Relaxed structures: La6As2P3Se

One point defect at a time was put into La6As2P3Se: P vacancy (site 1 of 2); As-on-P antisite (site 2 of 2); H interstitial. The perfect cell has 36 atoms. Its lattice was held, and the atoms relaxed.

La6As2P3Se (P-1), relaxed in r2SCAN:
{"group": "P-1", "cell": {"a": 4.321, "b": 8.661, "c": 9.672, "alpha": 76.91, "beta": 77.12, "gamma": 90.0}, "sites": [["As", "2i", 0.3345, 0.1689, 0.331], ["La", "2i", 0.166, 0.086, 0.6681], ["La", "2i", 0.17, 0.5814, 0.6602], ["La", "2i", 0.4986, 0.7597, 0.0029], ["P", "1a", 0, 0, 0], ["P", "2i", 0.3344, 0.666, 0.3311], ["Se", "1c", 0, 0.5, 0]]}

La6As2P3Se (P-1), relaxed in PBEsol:
{"group": "P-1", "cell": {"a": 4.26, "b": 8.536, "c": 9.535, "alpha": 103.1, "beta": 102.87, "gamma": 90.0}, "sites": [["As", "2i", 0.3343, 0.1686, 0.6687], ["La", "2i", 0.1657, 0.0863, 0.3314], ["La", "2i", 0.1696, 0.5807, 0.3391], ["La", "2i", 0.4985, 0.7586, 0.9969], ["P", "1a", 0, 0, 0], ["P", "2i", 0.3343, 0.6661, 0.6687], ["Se", "1c", 0, 0.5, 0]]}

A neutral P vacancy (site 1 of 2) in La6As2P3Se (P-1), 36-atom cell, relaxed in r2SCAN:
{"group": "P-1", "cell": {"a": 9.679, "b": 11.429, "c": 11.444, "alpha": 64.67, "beta": 85.31, "gamma": 65.01}, "sites": [["As", "2i", 0.1104, 0.0574, 0.6138], ["As", "2i", 0.2212, 0.6102, 0.7227], ["As", "2i", 0.4425, 0.7256, 0.9455], ["La", "2i", 0.0093, 0.7449, 0.2517], ["La", "2i", 0.1105, 0.8011, 0.8602], ["La", "2i", 0.1166, 0.3024, 0.3574], ["La", "2i", 0.2172, 0.3632, 0.9766], ["La", "2i", 0.2251, 0.8613, 0.4703], ["La", "2i", 0.3331, 0.9116, 0.0918], ["La", "2i", 0.3416, 0.4184, 0.5786], ["La", "2i", 0.4413, 0.4721, 0.1965], ["La", "2i", 0.4485, 0.9696, 0.69], ["P", "2i", 0.109, 0.5582, 0.1121], ["P", "2i", 0.2232, 0.1096, 0.2201], ["P", "2i", 0.3321, 0.6676, 0.3324], ["P", "2i", 0.4429, 0.2229, 0.4457], ["Se", "1g", 0, 0.5, 0.5], ["Se", "2i", 0.3338, 0.1654, 0.8347]]}

A neutral P vacancy (site 1 of 2) in La6As2P3Se (P-1), 36-atom cell, relaxed in PBEsol:
{"group": "P-1", "cell": {"a": 9.539, "b": 11.264, "c": 11.283, "alpha": 64.67, "beta": 85.32, "gamma": 65.03}, "sites": [["As", "2i", 0.1104, 0.0572, 0.6138], ["As", "2i", 0.2212, 0.6107, 0.723], ["As", "2i", 0.4423, 0.7254, 0.9455], ["La", "2i", 0.0087, 0.7439, 0.2524], ["La", "2i", 0.1101, 0.8008, 0.8604], ["La", "2i", 0.1167, 0.303, 0.3576], ["La", "2i", 0.2171, 0.3626, 0.9766], ["La", "2i", 0.2256, 0.8612, 0.47], ["La", "2i", 0.3344, 0.9118, 0.092], ["La", "2i", 0.341, 0.4178, 0.579], ["La", "2i", 0.4407, 0.4721, 0.1969], ["La", "2i", 0.4485, 0.9701, 0.6902], ["P", "2i", 0.1092, 0.5581, 0.112], ["P", "2i", 0.223, 0.1097, 0.2203], ["P", "2i", 0.3319, 0.6675, 0.3324], ["P", "2i", 0.443, 0.2229, 0.4456], ["Se", "1g", 0, 0.5, 0.5], ["Se", "2i", 0.3342, 0.1652, 0.8349]]}

A neutral As-on-P antisite (site 2 of 2) in La6As2P3Se (P-1), 36-atom cell, relaxed in r2SCAN:
36
Lattice="2.0089 -4.3208 -8.4243 7.4181 -2.158 8.4223 -9.4303 -6.4835 0.0012" pbc="T T T"
As -1.451 -6.481 -7.002
P -4.973 -8.641 -5.611
La -2.035 -8.619 -4.914
Se 0.993 -4.321 -4.215
La -5.384 -6.483 -3.526
La 4.01 -4.32 -3.536
As -2.452 -10.803 -2.813
P -2.453 -6.478 -2.813
La 0.489 -10.802 -2.015
La 0.452 -6.483 -2.024
La 0.454 -2.159 -2.024
As -5.974 -8.642 -1.421
As 3.455 -6.482 -1.424
La -2.964 -8.62 -0.706
La 6.467 -6.502 -0.711
La -2.951 -4.322 -0.725
P -0.001 -8.639 0.002
P 0 -4.321 0
P 0.003 -0.002 0.002
La 2.952 -8.638 0.725
La -6.473 -6.483 0.729
La 2.953 -4.322 0.72
As -3.462 -6.475 1.427
As 5.967 -4.327 1.415
La -0.459 -10.801 2.021
La -0.456 -6.479 2.028
La -0.454 -2.163 2.024
P 2.448 -6.48 2.813
P 2.449 -2.162 2.811
La -4.044 -8.666 3.505
La 5.377 -6.48 3.526
Se -1.005 -8.643 4.211
Se -1.004 -4.319 4.213
La 2.036 -4.319 4.896
P 4.967 -4.323 5.607
As 1.462 -6.48 7.004

A neutral As-on-P antisite (site 2 of 2) in La6As2P3Se (P-1), 36-atom cell, relaxed in PBEsol:
36
Lattice="1.9815 -4.2597 -8.3024 7.3122 -2.1273 8.2992 -9.2973 -6.3922 0.0024" pbc="T T T"
As -1.433 -6.39 -6.902
P -4.9 -8.519 -5.53
La -2 -8.496 -4.837
Se 0.977 -4.26 -4.155
La -5.314 -6.392 -3.479
La 3.946 -4.259 -3.492
As -2.42 -10.651 -2.771
P -2.421 -6.387 -2.771
La 0.485 -10.649 -1.994
La 0.446 -6.391 -2.004
La 0.449 -2.128 -2.005
As -5.886 -8.52 -1.398
As 3.41 -6.39 -1.402
La -2.917 -8.496 -0.696
La 6.381 -6.412 -0.704
La -2.904 -4.26 -0.716
P -0.001 -8.517 0.002
P 0.001 -4.26 0
P 0.003 -0.002 0.002
La 2.905 -8.516 0.716
La -6.387 -6.391 0.722
La 2.906 -4.261 0.712
As -3.416 -6.382 1.407
As 5.88 -4.267 1.389
La -0.454 -10.649 2.001
La -0.45 -6.388 2.008
La -0.449 -2.133 2.004
P 2.415 -6.388 2.771
P 2.416 -2.131 2.769
La -3.981 -8.545 3.459
La 5.305 -6.388 3.479
Se -0.992 -8.52 4.15
Se -0.991 -4.259 4.152
La 2.001 -4.258 4.819
P 4.894 -4.262 5.526
As 1.445 -6.388 6.905

A neutral H interstitial in La6As2P3Se (P-1), 36-atom cell, relaxed in r2SCAN:
37
Lattice="2.0089 -4.3208 -8.4243 7.4181 -2.158 8.4223 -9.4303 -6.4835 0.0012" pbc="T T T"
As -1.44 -6.412 -7.022
P -4.993 -8.586 -5.647
La -2.049 -8.589 -4.933
Se 1.001 -4.254 -4.253
Se 0.991 -8.609 -4.195
La 4.036 -4.265 -3.561
La -5.393 -6.448 -3.53
P -2.502 -10.741 -2.949
P -2.452 -6.453 -2.81
La 0.469 -6.42 -2.04
La 0.469 -2.119 -2.045
La 0.363 -10.756 -1.948
As -5.945 -8.611 -1.434
As 3.485 -6.413 -1.433
La -2.887 -8.695 -0.718
La 6.544 -6.33 -0.718
La -2.962 -4.275 -0.733
H -1.435 -10.752 -0.357
P 0.081 -8.465 0.002
P -0.004 -4.275 -0.009
P 0.08 -0.077 0.01
La 2.973 -8.575 0.712
La -6.455 -6.451 0.708
La 2.952 -4.274 0.721
As -3.448 -6.45 1.395
As 5.869 -4.283 1.501
La -0.508 -10.748 1.88
La -0.457 -6.428 2.033
La -0.452 -2.127 2.024
P 2.442 -6.43 2.827
P 2.442 -2.124 2.809
La -4.052 -8.594 3.521
La 5.365 -6.438 3.541
Se -1.012 -8.597 4.203
La 2.036 -4.266 4.913
P 4.968 -4.261 5.627
As 1.431 -6.436 6.995

A neutral H interstitial in La6As2P3Se (P-1), 36-atom cell, relaxed in PBEsol:
37
Lattice="1.9815 -4.2597 -8.3024 7.3122 -2.1273 8.2992 -9.2973 -6.3922 0.0024" pbc="T T T"
As -1.424 -6.323 -6.922
P -4.918 -8.466 -5.561
La -2.011 -8.468 -4.852
Se 0.989 -4.193 -4.188
Se 0.98 -8.489 -4.139
La -5.319 -6.355 -3.485
La 3.976 -4.205 -3.511
P -2.463 -10.59 -2.892
P -2.42 -6.36 -2.767
La 0.462 -6.332 -2.02
La 0.462 -2.086 -2.021
La 0.372 -10.606 -1.94
As -5.861 -8.486 -1.41
As 3.436 -6.326 -1.412
La -2.849 -8.562 -0.709
La 6.449 -6.25 -0.713
La -2.915 -4.214 -0.725
H -1.431 -10.602 -0.351
P 0.071 -8.361 -0.003
P -0.004 -4.214 -0.008
P 0.069 -0.062 0.01
La 2.924 -8.456 0.703
La -6.372 -6.357 0.703
La 2.906 -4.213 0.71
As -3.406 -6.357 1.375
As 5.792 -4.222 1.469
La -0.494 -10.595 1.881
La -0.452 -6.34 2.008
La -0.447 -2.094 2.003
P 2.409 -6.34 2.78
P 2.412 -2.092 2.766
La -3.986 -8.472 3.477
La 5.297 -6.347 3.493
Se -0.995 -8.474 4.142
La 2 -4.206 4.831
P 4.894 -4.202 5.543
As 1.415 -6.344 6.893
